Crystal record: PdPt2Ni9 (P4/mmm)

This crystal was built from FePt2Ni9 (P4/mmm; itself made from PtNi3 by substitution) by replacing Fe by Pd.

We optimised the atoms and lattice with plane-wave PBE in VASP, keeping the symmetry. We then ran r2SCAN (Quantum ESPRESSO) on the result. For comparison we relaxed it with the machine-learned potential PET-OMat-S.

Computing times, on virtual CPUs of a shared server
Method | k-points | One run
PBE (VASP) | 8×8×3 | not given
r2SCAN (Quantum ESPRESSO) | 8×8×3 | 47 min on 16 CPUs
PET-OMat-S | n/a | under 1 s on 1 CPU
One run is the wall time to compute the 12-atom cell from scratch, at fixed geometry with those k-points, plus any analysis of its bands, orbitals and charges, which differs between methods.

The density of states is a broadened average over interpolated bands, and can be 20% or more from the value at the Fermi level itself. The spins were started parallel, and another order may lie lower.

data_PdPt2Ni9
_symmetry_space_group_name_H-M 'P4/mmm'
_symmetry_Int_Tables_number 123
_cell_length_a 3.651
_cell_length_b 3.651
_cell_length_c 10.962
_cell_angle_alpha 90
_cell_angle_beta 90
_cell_angle_gamma 90
loop_
_atom_site_label
_atom_site_fract_x
_atom_site_fract_y
_atom_site_fract_z
Pd1 0 0 0
Ni1 0 0.5 0.1668
Ni2 0.5 0.5 0
Ni3 0 0.5 0.5
Ni4 0.5 0.5 0.333
Pt1 0 0 0.3327

Property | PBE | PET-OMat-S | r2SCAN
Formation energy (eV/atom) | −0.039 | −0.041 | n/a
Spin moment per atom (μB) | 0.61 | n/a | 0.69
Volume per atom (Å³) | 12.17 | 12.07 | n/a
Bulk modulus (GPa) | n/a | 200 | n/a
Density of states within 0.4 eV of E_F (states/eV per atom) | 1.51 | n/a | 1.26

It has no band gap in PBE, and the states at the Fermi level are mainly Ni d.

At 0 K, PET-OMat-S finds no imaginary vibration in a supercell of 48 atoms.